Computed properties of Hf3Ta2NbN6 (P3m1)

The starting structure is that of HfN (P6_3/mmc), with 1/6 of the Hf replaced by Nb and 1/3 of the Hf replaced by Ta in one ordered arrangement.

VASP relaxed the cell in r2SCAN, with PBE PAW potentials (N, Nb_sv, Hf_pv, Ta_pv), a 520 eV cutoff, Gaussian smearing of 0.1 eV. That geometry also served for the hybrid HSE06 (VASP). A copy was also relaxed with the machine-learned potential SevenNet-l3i5.

Computing times, on virtual CPUs of a shared Intel Xeon server
Method | k-points | One run
r2SCAN (VASP) | 12×12×2 | not given
r2SCAN (GPAW) | 12×12×2 | 9.3 min on 8 CPUs
TM (VASP) | 12×12×2 | not given
HSE06 (VASP) | 12×12×2 | not given
SevenNet-l3i5 | n/a | 1.1 s on 1 CPU
PBEsol+DMFT (w2dynamics) | 14×14×2 | not given
One run is the wall time to compute the 12-atom cell from scratch, at fixed geometry with those k-points, plus any analysis of its bands, orbitals and charges, which differs between methods. HSE06 (VASP) takes its exact exchange from every second k-point along each axis. DMFT's k-points and times are for primitive cells, which can have fewer atoms, and one run covers its bands and all the iterations of its loop.

HSE06 tends to make a metal's bands too wide and its moments too large, so a GGA is often nearer to measurement. The density of states is a broadened average over interpolated bands, and can be 20% or more from the value at the Fermi level itself.

The crystal is trigonal (P3m1). Its primitive cell in fractional coordinates:
a, b, c = 3.037, 3.037, 16.588 Å; α, β, γ = 90°, 90°, 120°
N 0.3333 0.6667 0.9978
N 0.3333 0.6667 0.1694
N 0.3333 0.6667 0.3336
N 0.3333 0.6667 0.4985
N 0.3333 0.6667 0.6665
N 0.3333 0.6667 0.8341
Nb 0 0 0.9161
Hf 0.6667 0.3333 0.0827
Hf 0 0 0.5859
Hf 0.6667 0.3333 0.7479
Ta 0 0 0.2495
Ta 0.6667 0.3333 0.4179

Property | r2SCAN | HSE06 | SevenNet-l3i5
Formation energy (eV/atom) | −1.599 | n/a | −1.444
Volume per atom (Å³) | 11.04 | n/a | 11.29
Bulk modulus (GPa) | n/a | n/a | 288
Density of states within 0.4 eV of E_F (states/eV per atom) | 0.27 | 0.22 | n/a

It has no band gap in r2SCAN. It has none in HSE06 either. Dynamical mean-field theory (PBEsol+DMFT in w2dynamics; U = 3.1 eV and J = 0.48 eV on Nb d; a static U of 6 eV on N p) describes the paramagnet at 600 K. Such results depend on U and J, and some true Mott insulators stay metals. The paramagnet is a Fermi liquid. It has a mass enhancement of 1.0 and no large unscreened d moment.

At 0 K, SevenNet-l3i5 finds no imaginary vibration in a supercell of 48 atoms.